Relaxed structures: MgGeN2

One point defect at a time was put into MgGeN2: N vacancy (next to 3 Ge and 1 Mg); Ge vacancy; Ge interstitial. The perfect cell has 28 atoms. Its lattice was held, and the atoms relaxed.

A neutral N vacancy (next to 3 Ge and 1 Mg) in MgGeN2 (R3m), 28-atom cell, relaxed in r2SCAN (VASP):
{"group": "R3", "cell": {"a": 8.464, "c": 16.152}, "sites": [["Ge", "3a", 0, 0, 0.491], ["Ge", "9b", 0.0456, 0.2365, 0.1574], ["Ge", "9b", 0.1415, 0.7158, 0.4947], ["Mg", "3a", 0, 0, 0.0036], ["Mg", "9b", 0.047, 0.2373, 0.6705], ["Mg", "9b", 0.1425, 0.713, 0.003], ["N", "3a", 0, 0, 0.382], ["N", "9b", 0.041, 0.2325, 0.5378], ["N", "9b", 0.0481, 0.2383, 0.0477], ["N", "9b", 0.1433, 0.714, 0.3853], ["N", "9b", 0.1442, 0.7096, 0.8708]]}

A neutral N vacancy (next to 3 Ge and 1 Mg) in MgGeN2 (R3m), 28-atom cell, relaxed in PBE (SIESTA):
{"group": "R3", "cell": {"a": 8.632, "c": 16.433}, "sites": [["Ge", "3a", 0, 0, 0.5093], ["Ge", "9b", 0.0487, 0.8092, 0.1721], ["Ge", "9b", 0.1426, 0.4299, 0.5097], ["Mg", "3a", 0, 0, 0.9954], ["Mg", "9b", 0.046, 0.8091, 0.6633], ["Mg", "9b", 0.1429, 0.4293, 0.996], ["N", "3a", 0, 0, 0.6186], ["N", "9b", 0.0431, 0.8108, 0.7952], ["N", "9b", 0.0471, 0.8101, 0.2819], ["N", "9b", 0.1417, 0.4341, 0.1282], ["N", "9b", 0.1431, 0.4279, 0.6197]]}

A neutral Ge interstitial in MgGeN2 (R3m), 28-atom cell, relaxed in r2SCAN (VASP):
29
Lattice="-1.5995 4.6172 -5.3839 -4.7984 0.9234 5.3839 3.1989 3.6938 5.3839" pbc="T T T"
N -1.377 4.705 -3.361
N 0.117 3.657 -0.805
N -1.428 6.402 -0.84
Mg -1.529 2.789 -0.063
Mg 0.204 5.518 -0.129
N -3.267 3.671 -0.003
Mg -2.908 5.629 0.158
Ge 0.026 7.368 1.889
N 1.476 2.751 2.046
N 0.06 5.321 1.999
N -1.599 2.714 2.055
N -3.136 5.649 2.135
Ge -3.284 1.947 2.631
Ge -3.308 7.499 2.637
Ge -1.555 4.587 2.737
Ge -0.034 1.815 2.798
Ge 1.583 4.608 2.829
Ge -4.752 4.697 2.814
Ge -1.011 7.907 3.999
N -3.007 1.532 4.406
N -2.847 7.387 4.424
N -1.579 4.442 4.471
N 1.684 4.636 4.575
Mg -3.149 3.518 5.26
Mg 0.096 3.656 5.251
Mg -3.161 9.213 5.319
Mg -1.551 6.03 5.619
N -0.65 4.126 7.12
N -1.7 6.592 7.573

A neutral Ge interstitial in MgGeN2 (R3m), 28-atom cell, relaxed in PBEsol (VASP):
29
Lattice="-1.5998 4.6184 -5.3993 -4.7995 0.9237 5.3993 3.1997 3.6947 5.3993" pbc="T T T"
N -1.38 4.711 -3.376
N 0.119 3.65 -0.817
N -1.414 6.404 -0.844
Mg -1.532 2.794 -0.064
Mg 0.215 5.509 -0.131
N -3.276 3.678 0.021
Mg -2.899 5.64 0.164
Ge 0.012 7.376 1.891
N 0.056 5.321 2
N -1.6 2.716 2.057
N 1.475 2.755 2.05
N -3.138 5.654 2.144
Ge -3.284 1.949 2.638
Ge -1.559 4.589 2.742
Ge -3.312 7.501 2.655
Ge -0.037 1.817 2.808
Ge 1.581 4.608 2.839
Ge -4.754 4.698 2.815
Ge -1.006 7.907 4.017
N -2.999 1.532 4.413
N -2.847 7.389 4.443
N -1.581 4.439 4.48
N 1.685 4.638 4.589
Mg -3.15 3.511 5.279
Mg 0.093 3.659 5.26
Mg -1.561 6.025 5.639
N -0.647 4.121 7.14
N -1.704 6.589 7.592
Mg -1.553 4.603 10.731

A neutral Ge interstitial in MgGeN2 (R3m), 28-atom cell, relaxed in PBE (SIESTA):
29
Lattice="-1.6314 4.7094 -5.4778 -4.8942 0.9419 5.4778 3.2628 3.7675 5.4778" pbc="T T T"
N -1.406 4.811 -3.442
N 0.116 3.714 -0.829
N -1.434 6.527 -0.84
Mg -1.571 2.852 -0.079
Mg 0.219 5.598 -0.14
N -3.34 3.753 0.04
Mg -2.952 5.754 0.164
Ge 0 7.529 1.912
N 0.055 5.423 2.016
N -1.629 2.77 2.074
N -3.201 5.772 2.165
Ge -3.345 1.984 2.685
Ge -3.377 7.654 2.702
Ge -1.592 4.677 2.789
Ge -4.85 4.79 2.848
Ge -0.034 1.852 2.855
Ge 1.609 4.703 2.889
Ge -1.019 8.052 4.08
N -3.058 1.567 4.493
N -2.908 7.539 4.527
N -1.61 4.523 4.558
N 1.711 4.728 4.674
Mg 0.095 3.725 5.325
Mg -3.214 3.588 5.353
Mg -1.581 6.134 5.725
N -0.656 4.204 7.228
N -3.388 3.755 7.552
N -1.74 6.714 7.692
Mg -1.579 4.703 10.874
